Relaxed structures: HgAlO2

In HgAlO2, every Hg atom was replaced by Cu, Ag or In. Each began in the structure of HgAlO2, and the atoms and the lattice relaxed within its symmetry.

InAlO2 (R-3m), held on the lattice of HgAlO2, relaxed in PBEsol (VASP):
{"group": "R-3m", "cell": {"a": 2.883, "c": 19.296}, "sites": [["Al", "3b", 0, 0, 0.5], ["In", "3a", 0, 0, 0], ["O", "6c", 0, 0, 0.2178]]}
